Trigonal Mg2HgZnTe4 from first principles

The starting structure is that of ZnTe (F-43m), with 1/2 of the Zn replaced by Mg and 1/4 of the Zn replaced by Hg in one ordered arrangement.

VASP relaxed the cell in PBE, with PBE PAW potentials (Mg, Zn, Te, Hg), a 450 eV cutoff, Gaussian smearing of 0.02 eV. A copy was also relaxed with the machine-learned potential PET-MAD-S 1.6.

Computing times, on virtual CPUs of a shared server
Method | k-points | One run
PBE (VASP) | 6×6×6 | 4 min on 1 CPU
PET-MAD-S 1.6 | n/a | under 1 s on 1 CPU
One run is the wall time to compute the 8-atom cell from scratch, at fixed geometry with those k-points, plus any analysis of its bands, orbitals and charges, which differs between methods.

Spin-orbit coupling is left out of the properties listed below, though the crystal holds Hg and Te.

Property | PBE | PET-MAD-S 1.6
Band gap (eV) | 0.57 | n/a
Formation energy (eV/atom) | −0.577 | −0.730
Volume per atom (Å³) | 33.79 | 32.83
Bulk modulus (GPa) | 36 | 38
Harmonic-mean electron mass (m_e) | 0.074 | n/a
Harmonic-mean hole mass (m_e) | 0.18 | n/a
Shear modulus (GPa) | 14 | 15
Highest TO phonon at Γ (cm⁻¹) | 268 | 294

In PBE the gap is direct; the valence edge is mainly Te p; the conduction edge is mainly Te s, Hg s and Zn s. Local-orbital RPBE in the program SIESTA disagrees on the band gap, giving 0.90 eV.

At 0 K, PBE finds no imaginary vibration at the zone centre.

The crystal is trigonal, R3m (No. 160, hexagonal axes), with a = 4.568 Å, c = 44.877 Å. Its sites are Mg 3a (0, 0, 0.8758), 3a (0, 0, 0.6266); Zn 3a (0, 0, 0.3745); Te 3a (0, 0, 0.0589), 3a (0, 0, 0.8131), 3a (0, 0, 0.5639), 3a (0, 0, 0.3146); Hg 3a (0, 0, 0.1226). Mg has 4 Te at 2.80 to 2.82 Å; Zn has 4 Te at 2.69 to 2.75 Å; Hg has 4 Te at 2.85 to 2.86 Å.